Relaxed structures: Pd6Ge2Si

Shear strain was applied to Pd6Ge2Si between [0001] and [11-20]. The strain is the decrease of the right angle between them, in hundredths of a radian. Only the atoms relaxed in the strained cells.

Pd6Ge2Si (P-6), relaxed in PBE (GPAW):
{"group": "P-6", "cell": {"a": 6.68, "c": 3.534}, "sites": [["Ge", "1c", "1/3", "2/3", 0], ["Ge", "1f", "2/3", "1/3", 0.5], ["Pd", "3j", 0.4004, 0.0616, 0], ["Pd", "3k", 0.0478, 0.7459, 0.5], ["Si", "1a", 0, 0, 0]]}

Pd6Ge2Si (P-6), +0.75% shear strain between [0001] and [11-20], relaxed in PBE (GPAW):
9
Lattice="0.0125 3.3402 -5.7854 0.0125 3.3402 5.7854 3.534 0.0133 0" pbc="T T T"
Pd 3.546 4.28 -3.469
Pd 0.008 1.543 -1.96
Ge 1.78 3.347 -1.928
Pd 0.018 4.211 -0.356
Si 0 0 0
Pd 1.77 1.863 0.277
Pd 1.789 5.519 1.47
Ge 0.013 3.34 1.929
Pd 1.779 2.658 4.039

Pd6Ge2Si (P-6), +1.5% shear strain between [0001] and [11-20], relaxed in PBE (GPAW):
9
Lattice="0.025 3.3402 -5.7854 0.025 3.3402 5.7854 3.534 0.0265 0" pbc="T T T"
Pd 3.558 4.293 -3.469
Pd 0.016 1.544 -1.961
Ge 1.792 3.354 -1.928
Pd 0.035 4.211 -0.356
Si 0 0 0
Pd 1.773 1.869 0.276
Pd 1.811 5.525 1.47
Ge 0.026 3.34 1.929
Pd 1.791 2.665 4.039

Pd6Ge2Si (P-6), +2.25% shear strain between [0001] and [11-20], relaxed in PBE (GPAW):
9
Lattice="0.0376 3.3402 -5.7854 0.0376 3.3402 5.7854 3.534 0.0398 0" pbc="T T T"
Pd 3.571 4.306 -3.469
Pd 0.023 1.545 -1.961
Ge 1.804 3.362 -1.929
Pd 0.052 4.211 -0.356
Si 0 0 0
Pd 1.776 1.874 0.276
Pd 1.834 5.531 1.471
Ge 0.039 3.34 1.929
Pd 1.803 2.671 4.039
